Relaxed structures: Fe2PtPd

Biaxial strain was applied to Fe2PtPd in the (001) plane. Positive strain is tensile. The atoms and the rest of the lattice relaxed, so that the only stress is the imposed one.

Fe2PtPd (P4/mmm), spin-polarized, relaxed in LDA (VASP):
{"group": "P4/mmm", "cell": {"a": 3.747, "c": 3.674}, "sites": [["Fe", "2e", 0, 0.5, 0.5], ["Pd", "1a", 0, 0, 0], ["Pt", "1c", 0.5, 0.5, 0]]}

Fe2PtPd (P4/mmm), spin-polarized, relaxed in HISS (our DFT code) (doubtful: it relaxed to a cell whose proportions differ from the given one's by over 8%):
{"group": "P4/mmm", "cell": {"a": 4.051, "c": 3.595}, "sites": [["Fe", "2e", 0, 0.5, 0.5], ["Pd", "1a", 0, 0, 0], ["Pt", "1c", 0.5, 0.5, 0]]}

Fe2PtPd (P4/mmm), +0.8% biaxial strain in the (001) plane, spin-polarized, relaxed in r2SCAN (our DFT code):
{"group": "P4/mmm", "cell": {"a": 3.887, "c": 3.68}, "sites": [["Fe", "2e", 0, 0.5, 0.5], ["Pd", "1a", 0, 0, 0], ["Pt", "1c", 0.5, 0.5, 0]]}

Fe2PtPd (P4/mmm), +0.8% biaxial strain in the (001) plane, spin-polarized, relaxed in PBEsol (our DFT code):
{"group": "P4/mmm", "cell": {"a": 3.822, "c": 3.669}, "sites": [["Fe", "2e", 0, 0.5, 0.5], ["Pd", "1a", 0, 0, 0], ["Pt", "1c", 0.5, 0.5, 0]]}

Fe2PtPd (P4/mmm), +0.8% biaxial strain in the (001) plane, spin-polarized, relaxed in LDA (VASP):
{"group": "P4/mmm", "cell": {"a": 3.777, "c": 3.641}, "sites": [["Fe", "2e", 0, 0.5, 0.5], ["Pd", "1a", 0, 0, 0], ["Pt", "1c", 0.5, 0.5, 0]]}

Fe2PtPd (P4/mmm), +0.8% biaxial strain in the (001) plane, spin-polarized, relaxed in HSE06 (our DFT code):
{"group": "P4/mmm", "cell": {"a": 3.923, "c": 3.706}, "sites": [["Fe", "2e", 0, 0.5, 0.5], ["Pd", "1a", 0, 0, 0], ["Pt", "1c", 0.5, 0.5, 0]]}

Fe2PtPd (P4/mmm), +0.8% biaxial strain in the (001) plane, spin-polarized, relaxed in HISS (our DFT code) (doubtful: it relaxed to a cell whose proportions differ from the given one's by over 8%):
{"group": "P4/mmm", "cell": {"a": 4.083, "c": 3.564}, "sites": [["Fe", "2e", 0, 0.5, 0.5], ["Pd", "1a", 0, 0, 0], ["Pt", "1c", 0.5, 0.5, 0]]}

Fe2PtPd (P4/mmm), +1.6% biaxial strain in the (001) plane, spin-polarized, relaxed in r2SCAN (our DFT code):
{"group": "P4/mmm", "cell": {"a": 3.918, "c": 3.65}, "sites": [["Fe", "2e", 0, 0.5, 0.5], ["Pd", "1a", 0, 0, 0], ["Pt", "1c", 0.5, 0.5, 0]]}

Fe2PtPd (P4/mmm), +1.6% biaxial strain in the (001) plane, spin-polarized, relaxed in PBEsol (our DFT code):
{"group": "P4/mmm", "cell": {"a": 3.852, "c": 3.637}, "sites": [["Fe", "2e", 0, 0.5, 0.5], ["Pd", "1a", 0, 0, 0], ["Pt", "1c", 0.5, 0.5, 0]]}

Fe2PtPd (P4/mmm), +1.6% biaxial strain in the (001) plane, spin-polarized, relaxed in LDA (VASP):
{"group": "P4/mmm", "cell": {"a": 3.807, "c": 3.608}, "sites": [["Fe", "2e", 0, 0.5, 0.5], ["Pd", "1a", 0, 0, 0], ["Pt", "1c", 0.5, 0.5, 0]]}

Fe2PtPd (P4/mmm), +1.6% biaxial strain in the (001) plane, spin-polarized, relaxed in HSE06 (our DFT code):
{"group": "P4/mmm", "cell": {"a": 3.954, "c": 3.672}, "sites": [["Fe", "2e", 0, 0.5, 0.5], ["Pd", "1a", 0, 0, 0], ["Pt", "1c", 0.5, 0.5, 0]]}

Fe2PtPd (P4/mmm), +1.6% biaxial strain in the (001) plane, spin-polarized, relaxed in HISS (our DFT code) (doubtful: it relaxed to a cell whose proportions differ from the given one's by over 8%):
{"group": "P4/mmm", "cell": {"a": 4.116, "c": 3.532}, "sites": [["Fe", "2e", 0, 0.5, 0.5], ["Pd", "1a", 0, 0, 0], ["Pt", "1c", 0.5, 0.5, 0]]}

Fe2PtPd (P4/mmm), +2.4% biaxial strain in the (001) plane, spin-polarized, relaxed in r2SCAN (our DFT code):
{"group": "P4/mmm", "cell": {"a": 3.949, "c": 3.619}, "sites": [["Fe", "2e", 0, 0.5, 0.5], ["Pd", "1a", 0, 0, 0], ["Pt", "1c", 0.5, 0.5, 0]]}

Fe2PtPd (P4/mmm), +2.4% biaxial strain in the (001) plane, spin-polarized, relaxed in PBEsol (our DFT code):
{"group": "P4/mmm", "cell": {"a": 3.882, "c": 3.607}, "sites": [["Fe", "2e", 0, 0.5, 0.5], ["Pd", "1a", 0, 0, 0], ["Pt", "1c", 0.5, 0.5, 0]]}

Fe2PtPd (P4/mmm), +2.4% biaxial strain in the (001) plane, spin-polarized, relaxed in LDA (VASP):
{"group": "P4/mmm", "cell": {"a": 3.837, "c": 3.576}, "sites": [["Fe", "2e", 0, 0.5, 0.5], ["Pd", "1a", 0, 0, 0], ["Pt", "1c", 0.5, 0.5, 0]]}

Fe2PtPd (P4/mmm), +2.4% biaxial strain in the (001) plane, spin-polarized, relaxed in HSE06 (our DFT code):
{"group": "P4/mmm", "cell": {"a": 3.985, "c": 3.641}, "sites": [["Fe", "2e", 0, 0.5, 0.5], ["Pd", "1a", 0, 0, 0], ["Pt", "1c", 0.5, 0.5, 0]]}

Fe2PtPd (P4/mmm), +2.4% biaxial strain in the (001) plane, spin-polarized, relaxed in HISS (our DFT code) (doubtful: it relaxed to a cell whose proportions differ from the given one's by over 8%):
{"group": "P4/mmm", "cell": {"a": 4.148, "c": 3.479}, "sites": [["Fe", "2e", 0, 0.5, 0.5], ["Pd", "1a", 0, 0, 0], ["Pt", "1c", 0.5, 0.5, 0]]}

Fe2PtPd (P4/mmm), +2.4% biaxial strain in the (001) plane, other dimensions held, spin-polarized, relaxed in r2SCAN (our DFT code):
{"group": "P4/mmm", "cell": {"a": 3.949, "c": 3.71}, "sites": [["Fe", "2e", 0, 0.5, 0.5], ["Pd", "1a", 0, 0, 0], ["Pt", "1c", 0.5, 0.5, 0]]}

Fe2PtPd (P4/mmm), +2.4% biaxial strain in the (001) plane, other dimensions held, spin-polarized, relaxed in PBEsol (our DFT code):
{"group": "P4/mmm", "cell": {"a": 3.882, "c": 3.702}, "sites": [["Fe", "2e", 0, 0.5, 0.5], ["Pd", "1a", 0, 0, 0], ["Pt", "1c", 0.5, 0.5, 0]]}

Fe2PtPd (P4/mmm), +2.4% biaxial strain in the (001) plane, other dimensions held, spin-polarized, relaxed in LDA (VASP):
{"group": "P4/mmm", "cell": {"a": 3.837, "c": 3.674}, "sites": [["Fe", "2e", 0, 0.5, 0.5], ["Pd", "1a", 0, 0, 0], ["Pt", "1c", 0.5, 0.5, 0]]}

Fe2PtPd (P4/mmm), +2.4% biaxial strain in the (001) plane, other dimensions held, spin-polarized, relaxed in HSE06 (our DFT code):
{"group": "P4/mmm", "cell": {"a": 3.985, "c": 3.735}, "sites": [["Fe", "2e", 0, 0.5, 0.5], ["Pd", "1a", 0, 0, 0], ["Pt", "1c", 0.5, 0.5, 0]]}

Fe2PtPd (P4/mmm), +2.4% biaxial strain in the (001) plane, other dimensions held, spin-polarized, relaxed in HISS (our DFT code) (doubtful: it relaxed to a cell whose proportions differ from the given one's by over 8%):
{"group": "P4/mmm", "cell": {"a": 4.148, "c": 3.596}, "sites": [["Fe", "2e", 0, 0.5, 0.5], ["Pd", "1a", 0, 0, 0], ["Pt", "1c", 0.5, 0.5, 0]]}
